Relaxed structures: ScTaRuIr

One point defect at a time was put into ScTaRuIr: Sc vacancy; Ru-on-Sc antisite; Ta vacancy. The perfect cell has 32 atoms. Its lattice was held, and the atoms relaxed.

A neutral Sc vacancy in ScTaRuIr (F-43m), 32-atom cell, relaxed in r2SCAN:
{"group": "F-43m", "cell": {"a": 12.721}, "sites": [["Ir", "16e", 0.1234, 0.1234, 0.8766], ["Ir", "16e", 0.1244, 0.1244, 0.3756], ["Ru", "16e", 0.1238, 0.1238, 0.1238], ["Ru", "16e", 0.1248, 0.1248, 0.6248], ["Sc", "4b", 0, 0, 0.5], ["Sc", "24g", 0, 0.25, 0.25], ["Ta", "4c", 0.25, 0.25, 0.25], ["Ta", "4d", 0.25, 0.25, 0.75], ["Ta", "24f", 0, 0, 0.2434]]}

A neutral Ru-on-Sc antisite in ScTaRuIr (F-43m), 32-atom cell, relaxed in r2SCAN:
{"group": "F-43m", "cell": {"a": 12.721}, "sites": [["Ir", "16e", 0.1241, 0.1241, 0.3759], ["Ir", "16e", 0.129, 0.129, 0.871], ["Ru", "4a", 0, 0, 0], ["Ru", "16e", 0.1245, 0.1245, 0.6245], ["Ru", "16e", 0.1288, 0.1288, 0.1288], ["Sc", "4b", 0, 0, 0.5], ["Sc", "24g", 0.0008, 0.25, 0.25], ["Ta", "4c", 0.25, 0.25, 0.25], ["Ta", "4d", 0.25, 0.25, 0.75], ["Ta", "24f", 0, 0, 0.2363]]}

A neutral Ta vacancy in ScTaRuIr (F-43m), 32-atom cell, relaxed in r2SCAN:
{"group": "F-43m", "cell": {"a": 12.721}, "sites": [["Ir", "16e", 0.1193, 0.1193, 0.8807], ["Ir", "16e", 0.1273, 0.1273, 0.3727], ["Ru", "16e", 0.1196, 0.1196, 0.6196], ["Ru", "16e", 0.1266, 0.1266, 0.1266], ["Sc", "4a", 0, 0, 0], ["Sc", "4b", 0, 0, 0.5], ["Sc", "24g", 0.0118, 0.25, 0.75], ["Ta", "4c", 0.25, 0.25, 0.25], ["Ta", "24f", 0, 0, 0.2508]]}
